Relaxed structures: BaS

One point defect at a time was put into BaS: S vacancy; Ba vacancy; O interstitial. The perfect cell has 32 atoms. Its lattice was held, and the atoms relaxed.

A neutral S vacancy in BaS (Fm-3m), 32-atom cell, spin-polarized, relaxed in r2SCAN (VASP):
{"group": "Im-3m", "cell": {"a": 12.845}, "sites": [["Ba", "8c", 0.25, 0.25, 0.25], ["Ba", "12d", 0, 0.25, 0.5], ["Ba", "12e", 0, 0, 0.256], ["S", "6b", 0, 0, 0.5], ["S", "24h", 0, 0.249, 0.249]]}

A neutral Ba vacancy in BaS (Fm-3m), 32-atom cell, spin-polarized, relaxed in r2SCAN (VASP):
{"group": "Im-3m", "cell": {"a": 12.845}, "sites": [["Ba", "6b", 0, 0, 0.5], ["Ba", "24h", 0, 0.2489, 0.2489], ["S", "8c", 0.25, 0.25, 0.25], ["S", "12d", 0, 0.25, 0.5], ["S", "12e", 0, 0, 0.2629]]}

A neutral Ba vacancy in BaS (Fm-3m), 32-atom cell, spin-polarized, relaxed in PBEsol (Quantum ESPRESSO) (doubtful):
{"group": "Im-3m", "cell": {"a": 12.692}, "sites": [["Ba", "6b", 0, 0, 0.5], ["Ba", "24h", 0, 0.2479, 0.2479], ["S", "8c", 0.25, 0.25, 0.25], ["S", "12d", 0, 0.25, 0.5], ["S", "12e", 0, 0, 0.2627]]}

A neutral O interstitial in BaS (Fm-3m), 32-atom cell, relaxed in r2SCAN (VASP):
{"group": "R3m", "cell": {"a": 18.165, "c": 11.124}, "sites": [["Ba", "3a", 0, 0, 0.2565], ["Ba", "9b", 0.0867, 0.1734, 0.9261], ["Ba", "9b", 0.1637, 0.0819, 0.5862], ["Ba", "9b", 0.1673, 0.3346, 0.5853], ["Ba", "18c", 0.0009, 0.2509, 0.2535], ["O", "3a", 0, 0, 0.6221], ["S", "3a", 0, 0, 0.7731], ["S", "9b", 0.0856, 0.1711, 0.4157], ["S", "9b", 0.1654, 0.0827, 0.0863], ["S", "9b", 0.1681, 0.3363, 0.0868], ["S", "18c", 0.0014, 0.25, 0.7531]]}

A neutral O interstitial in BaS (Fm-3m), 32-atom cell, relaxed in PBEsol (Quantum ESPRESSO):
{"group": "R3m", "cell": {"a": 17.949, "c": 10.991}, "sites": [["Ba", "3a", 0, 0, 0.2571], ["Ba", "9b", 0.0866, 0.1731, 0.9259], ["Ba", "9b", 0.1645, 0.0822, 0.5866], ["Ba", "9b", 0.1673, 0.3346, 0.5855], ["Ba", "18c", 0.0009, 0.2508, 0.2535], ["O", "3a", 0, 0, 0.62], ["S", "3a", 0, 0, 0.7724], ["S", "9b", 0.0857, 0.1713, 0.4159], ["S", "9b", 0.1652, 0.0826, 0.0864], ["S", "9b", 0.1681, 0.3362, 0.0865], ["S", "18c", 0.0013, 0.2501, 0.7531]]}
